Relaxed structures: PbSe

A uniaxial stress strained PbSe along [110]. Positive strain is tensile. The atoms and the rest of the lattice relaxed, so that the only stress is the imposed one.

PbSe (Fm-3m), relaxed in rev-vdW-DF2 (VASP):
{"group": "Fm-3m", "cell": {"a": 6.169}, "sites": [["Pb", "4a", 0, 0, 0], ["Se", "4b", 0, 0, 0.5]]}

PbSe (Fm-3m), +1% uniaxial strain along [110], relaxed in rev-vdW-DF2 (VASP):
{"group": "Immm", "cell": {"a": 4.336, "b": 4.406, "c": 6.167}, "sites": [["Pb", "2d", 0, 0.5, 0], ["Se", "2b", 0, 0.5, 0.5]]}

PbSe (Fm-3m), +2% uniaxial strain along [110], relaxed in rev-vdW-DF2 (VASP):
{"group": "Immm", "cell": {"a": 4.31, "b": 4.45, "c": 6.164}, "sites": [["Pb", "2d", 0, 0.5, 0], ["Se", "2b", 0, 0.5, 0.5]]}

PbSe (Fm-3m), +2% uniaxial strain along [110], relaxed in LDA (CP2K):
{"group": "Immm", "cell": {"a": 4.195, "b": 4.33, "c": 5.999}, "sites": [["Pb", "2d", 0, 0.5, 0], ["Se", "2b", 0, 0.5, 0.5]]}

PbSe (Fm-3m), +3% uniaxial strain along [110], relaxed in rev-vdW-DF2 (VASP):
{"group": "Immm", "cell": {"a": 4.285, "b": 4.493, "c": 6.162}, "sites": [["Pb", "2d", 0, 0.5, 0], ["Se", "2b", 0, 0.5, 0.5]]}

PbSe (Fm-3m), +3% uniaxial strain along [110], relaxed in LDA (GPAW):
{"group": "Immm", "cell": {"a": 4.188, "b": 4.393, "c": 6.026}, "sites": [["Pb", "2d", 0, 0.5, 0], ["Se", "2b", 0, 0.5, 0.5]]}

PbSe (Fm-3m), +3% uniaxial strain along [110], relaxed in r2SCAN+rVV10 (VASP):
{"group": "Immm", "cell": {"a": 4.27, "b": 4.478, "c": 6.139}, "sites": [["Pb", "2d", 0, 0.5, 0], ["Se", "2b", 0, 0.5, 0.5]]}

PbSe (Fm-3m), +3% uniaxial strain along [110], other dimensions held, relaxed in rev-vdW-DF2 (VASP):
{"group": "Immm", "cell": {"a": 4.362, "b": 4.493, "c": 6.169}, "sites": [["Pb", "2d", 0, 0.5, 0], ["Se", "2b", 0, 0.5, 0.5]]}
